Orthorhombic Zr2MgIn from first principles

Zr2MgIn was built from Zr2ZnIn (Cmmm) by replacing Zn by Mg.

We optimised the atoms and lattice with plane-wave r2SCAN in our DFT code, keeping the symmetry. For comparison we relaxed it with PBEsol (our DFT code).

Computing times, on virtual CPUs of a shared AMD EPYC server
Method | k-points | One run
r2SCAN (our DFT code) | 8×8×12 | 50 s on 1 CPU
PBEsol (our DFT code) | 8×8×12 | 29 s on 1 CPU
revTPSS (VASP) | 8×8×12 | not given
MS0 (VASP) | 8×8×12 | not given
HSE06 (our DFT code) | 7×7×10 | 54 s on 4 CPUs
HSEsol+SOC (our DFT code) | 7×7×10 | 2.9 min on 12 CPUs
RPA@r2SCAN (VASP) | n/a | not given
One run is the wall time to compute the 4-atom cell from scratch, at fixed geometry with those k-points, plus any analysis of its bands, orbitals and charges, which differs between methods. The RPA's time for a cell covers about twenty starts of its program, on the primitive cell and several k-meshes, which count as one run.

The plasma energy is the unscreened one, from the bands' slopes on the Fermi surface, which was sampled on a fine grid of its own, and not on the k-mesh. It is not the plasmon's energy, which is shifted by transitions between bands. Among metals that have been measured, Drude fits to optical data mostly come within 10% of such values for simple and noble metals. They are up to about 40% lower for transition metals and their compounds, and lower still for strongly correlated ones. The mean over directions is a root mean square. The resistivity is only the part that phonons cause in a perfect, ordered crystal, by the Boltzmann equation with harmonic phonons and no thermal expansion. In tests, half of 74 compounds measured 1.1 to 2 times r2SCAN's value, or 1.2 to 2.1 times PBEsol's, in part from their defects. A quarter measured more, carbides often several times as much, and a few about a third less than was computed. The mean over directions is the inverse of the mean conductivity, and is near a polycrystal's value.

The crystal is orthorhombic (Cmmm). Its primitive cell in POSCAR format:
Zr2MgIn
1.0
3.1139 -4.4726 0
3.1139 4.4726 0
0 0 3.1516
Mg Zr In
1 2 1
Direct
0.5 0.5 0.5
0 0.5 0
0.5 0 0
0 0 0.5

Method | Formation energy (eV/atom) | Volume per atom (Å³) | Resistivity from phonons at 300 K (mean over directions), in μΩ cm | Drude plasma energy (mean over directions), in eV
r2SCAN | −0.222 | 21.95 | 21.2 | 4.06
PBEsol | −0.193 | 21.25 | 20.2 | 4.15

It has no band gap in r2SCAN, and the states at the Fermi level are mainly Zr d. It has none in HSE06 or HSEsol+SOC either.

At 0 K, r2SCAN finds no imaginary vibration in a supercell of 64 atoms. The RPA's numerical error is about 5 meV per atom in a crystal with a clear gap and 15 in one without, or at times three times that, so it doesn't resolve smaller differences. In RPA@r2SCAN (VASP), at the r2SCAN geometry, this crystal's formation energy from the elements is −0.194 eV/atom.